Gd3Ag2Cd6 (Im-3m)

The starting structure is that of Ca3Ag8 (Im-3m), with Ca replaced by Gd, and the Ag on one of its sites replaced by Cd.

VASP relaxed the atoms and the lattice in PBE+U, with PBE PAW potentials (Ag, Cd, Gd), a 520 eV cutoff, Gaussian smearing of 0.1 eV, U = 6 eV on Gd f and 4×4×4 k-points along the computed cell's own vectors. The spins are collinear and spin–orbit coupling is left out, so no moment has an orbital part. An atom's moment is the part within a sphere round it, so the atoms' moments needn't add up to the cell's. In a test, a search of spin orders like the one below ended with antiparallel spins for three in four known antiferromagnets, and with parallel ones for seven in eight ferromagnets.

Computing times, on virtual CPUs of a shared server
Method | k-points | Work | Runs | Total CPU time
PBE+U (VASP) | 4×4×4 | 1 cell of 22 atoms, relaxed | 5 | 19 h
A total includes any relaxation, mostly from another method's geometry, and further runs for band edges, spin states, other properties or references, whose cells and meshes can differ.

A machine-learned potential finds that the relaxed structure, once disturbed, distorts and gains about 5 meV per atom or more. The PBE+U formation energy is against the pure elements, each relaxed by the same method, and has no fitted corrections. In a test on known compounds, such values lay typically 0.05 eV per atom from measured enthalpies, and over 0.18 in one case of ten. It doesn't show whether the crystal is stable against other compounds.

The crystal is cubic, Im-3m (No. 229), with a = 10.219 Å. These and the sites are of the conventional cell, and the computed one has 22 atoms.

Element | Site | Position | Spin moment in PBE+U (μB)
Ag | 8c | 1/4, 1/4, 1/4 | 0.02
Cd | 24h | 0, 0.3406, 0.3406 | 0.01
Gd | 12e | 0, 0, 0.2604 | 7.12

Property | Method and value
Net spin moment of the 22-atom cell | PBE+U gives 47.75 μB
Formation energy | PBE+U gives −0.192 eV/atom
Volume | PBE+U gives 24.25 Å³ per atom

In PBE+U the state given has parallel spins, and no gap or one of under 0.1 eV. Its spins started with sizes of 7 μB on Gd. The crystal was first relaxed from a start with parallel spins, and two other patterns of signs were then tried at that geometry. The first state is the one given. The nearest other had antiparallel spins that don't cancel, with a net moment of 32.67 μB for this cell, and lay 28 meV per atom of Gd above it. An order that wasn't tried may lie lower. The relaxation kept the symmetry of the atoms and their starting spins. Any distortions of under 0.02 Å were then averaged out.